Computed properties of MnCoSn2 (P2/m)

MnCoSn2 was derived from FeCoSn2 (P2/m) by replacing Fe by Mn.

PBEsol: plane-wave DFT (VASP), gave the structure
MACE-MPA-0: machine-learned potential, relaxed for itself
r2SCAN: meta-GGA DFT (VASP), at the PBEsol geometry

Computing times, on virtual CPUs of a shared server
Method | k-points | One run
PBEsol (VASP) | 6×7×3 | 2.5 min on 16 CPUs
r2SCAN (VASP) | 6×7×3 | 4.9 min on 16 CPUs
MACE-MPA-0 | n/a | under 1 s on 1 CPU
One run is the wall time to compute the 12-atom cell from scratch, at fixed geometry with those k-points, plus any analysis of its bands, orbitals and charges, which differs between methods.

The density of states is a broadened average over interpolated bands, and can be 20% or more from the value at the Fermi level itself. The formation energy's elemental references include antiferromagnetic fcc Mn. The spins were started parallel, and another order may lie lower.

data_MnCoSn2
_symmetry_space_group_name_H-M 'P2/m'
_symmetry_Int_Tables_number 10
_cell_length_a 5.237
_cell_length_b 4.352
_cell_length_c 9.097
_cell_angle_alpha 90
_cell_angle_beta 91.24
_cell_angle_gamma 90
loop_
_atom_site_label
_atom_site_fract_x
_atom_site_fract_y
_atom_site_fract_z
Mn1 0.5 0 0.5
Mn2 0.5 0 0
Mn3 0 0 0.5
Co1 0.7327 0 0.2508
Co2 0 0 0
Sn1 0.7587 0.5 0.0868
Sn2 0.2526 0.5 0.5828
Sn3 0.2366 0 0.2491

Property | PBEsol | MACE-MPA-0 | r2SCAN
Formation energy (eV/atom) | −0.094 | −0.074 | n/a
Spin moment per atom (μB) | 0.68 | n/a | 0.98
Volume per atom (Å³) | 17.27 | 18.08 | n/a
Bulk modulus (GPa) | n/a | 89 | n/a
Density of states within 0.4 eV of E_F (states/eV per atom) | 0.74 | n/a | 0.59

It has no band gap in PBEsol, and the states at the Fermi level are mainly Co d and Mn d. Local-orbital PBE in the program CP2K has no result, as it didn't converge within the allowed steps.

At 0 K, MACE-MPA-0 finds no imaginary vibration in a supercell of 48 atoms.